Relaxed structures: MgZn3O4

A uniaxial stress strained MgZn3O4 along [100]. Positive strain is tensile. Indices refer to the conventional cell of the ordered crystal (Amm2). On the tetragonal axes of the simpler crystal in which Mg and Zn aren't told apart, [100] is of the type <001>. The atoms and the rest of the lattice relaxed, so that the only stress is the imposed one.

MgZn3O4 (Amm2), -2% uniaxial strain along [100], relaxed in PBEsol (VASP):
{"group": "Amm2", "cell": {"a": 3.198, "b": 7.871, "c": 7.86}, "sites": [["Mg", "2b", 0.5, 0, 0.1796], ["O", "2a", 0, 0, 0.3185], ["O", "2a", 0, 0, 0.6813], ["O", "4e", 0.5, 0.1804, 0.0021], ["Zn", "2b", 0.5, 0, 0.8203], ["Zn", "4d", 0, 0.1791, 0.4981]]}

MgZn3O4 (Amm2), -1% uniaxial strain along [100], relaxed in PBEsol (VASP):
{"group": "Amm2", "cell": {"a": 3.231, "b": 7.835, "c": 7.826}, "sites": [["Mg", "2b", 0.5, 0, 0.1804], ["O", "2a", 0, 0, 0.3174], ["O", "2a", 0, 0, 0.6825], ["O", "4e", 0.5, 0.1815, 0.0021], ["Zn", "2b", 0.5, 0, 0.8193], ["Zn", "4d", 0, 0.18, 0.4981]]}

MgZn3O4 (Amm2), +1% uniaxial strain along [100], relaxed in PBEsol (VASP):
{"group": "Amm2", "cell": {"a": 3.296, "b": 7.759, "c": 7.754}, "sites": [["Mg", "2b", 0.5, 0, 0.182], ["O", "2a", 0, 0, 0.3152], ["O", "2a", 0, 0, 0.685], ["O", "4e", 0.5, 0.1839, 0.002], ["Zn", "2b", 0.5, 0, 0.8174], ["Zn", "4d", 0, 0.1819, 0.4981]]}

MgZn3O4 (Amm2), +2% uniaxial strain along [100], relaxed in PBEsol (VASP):
{"group": "Amm2", "cell": {"a": 3.329, "b": 7.722, "c": 7.719}, "sites": [["Mg", "2b", 0.5, 0, 0.1827], ["O", "2a", 0, 0, 0.314], ["O", "2a", 0, 0, 0.6864], ["O", "4e", 0.5, 0.1851, 0.002], ["Zn", "2b", 0.5, 0, 0.8165], ["Zn", "4d", 0, 0.1827, 0.4982]]}

MgZn3O4 (Amm2), +2% uniaxial strain along [100], other dimensions held, relaxed in PBEsol (VASP):
{"group": "Amm2", "cell": {"a": 3.329, "b": 7.797, "c": 7.791}, "sites": [["Mg", "2b", 0.5, 0, 0.1821], ["O", "2a", 0, 0, 0.3151], ["O", "2a", 0, 0, 0.6854], ["O", "4e", 0.5, 0.1843, 0.0018], ["Zn", "2b", 0.5, 0, 0.8172], ["Zn", "4d", 0, 0.1819, 0.4982]]}
